Computed properties of Fe2Pt2CuNi2 (C2/m)

This crystal was derived from Fe2Pt2PdNi2 (C2/m) by replacing Pd by Cu.

Method
VASP relaxed the cell in PBEsol, with PBE PAW potentials (Fe, Ni, Cu, Pt), a 500 eV cutoff, Gaussian smearing of 0.1 eV. That geometry also served for r2SCAN (VASP). A copy was also relaxed with the machine-learned potential PET-OMat-S.

Computing times, on virtual CPUs of a shared Intel Xeon server
Method | k-points | One run
PBEsol (VASP) | 10×10×6 | not given
r2SCAN (VASP) | 10×10×6 | not given
TM (VASP) | 10×10×6 | not given
PET-OMat-S | n/a | under 1 s on 1 CPU
PBEsol+DMFT (w2dynamics) | 10×10×6 | 7.7 min on 16 CPUs
One run is the wall time to compute the 7-atom cell from scratch, at fixed geometry with those k-points, plus any analysis of its bands, orbitals and charges, which differs between methods. DMFT's k-points and times are for primitive cells, which can have fewer atoms, and one run covers its bands and all the iterations of its loop.

The density of states is a broadened average over interpolated bands, and can be 20% or more from the value at the Fermi level itself. Bulk Fe2Pt2CuNi2 was computed with parallel spins. At its relaxed geometry under PBEsol, the lower of two antiparallel starts ends about 30 meV per magnetic atom higher, and no other order was tried.

Structure
The crystal is monoclinic (C2/m). Its primitive cell in extended XYZ format, in Å:
7
Lattice="-0.5913 -1.8086 -4.0729 -0.5913 1.8086 -4.0729 5.818 0 -0.0482" pbc="T T T"
Fe 2.297 0 -1.196
Fe 2.339 0 -6.998
Ni 4.641 0 -2.396
Ni -0.006 0 -5.798
Cu 0 0 0
Pt 1.13 0 -3.464
Pt 3.505 0 -4.73

Properties
Property | PBEsol | PET-OMat-S | r2SCAN
Formation energy (eV/atom) | −0.100 | −0.117 | n/a
Spin moment per atom (μB) | 1.05 | n/a | 1.15
Volume per atom (Å³) | 12.26 | 12.30 | n/a
Bulk modulus (GPa) | n/a | 64 | n/a
Density of states at E_F (states/eV per atom) | 0.84 | n/a | 0.74

It has no band gap in PBEsol, and the states at the Fermi level are mainly Ni d and Fe d. The force field EAM has no result, as it relaxes the crystal to another structure. Dynamical mean-field theory (PBEsol+DMFT in w2dynamics; U = 6.6 eV and J = 0.82 eV on Fe d; U = 8.5 eV and J = 0.93 eV on Ni d) describes the paramagnet at 600 K. Such results depend on U and J. The paramagnet is a bad metal, in which d electrons of Fe scatter too strongly to form quasiparticles, so it has no mass enhancement. It has unscreened d moments of up to 2.5 μB.

Stability
At 0 K, PET-OMat-S finds no imaginary vibration in a supercell of 56 atoms.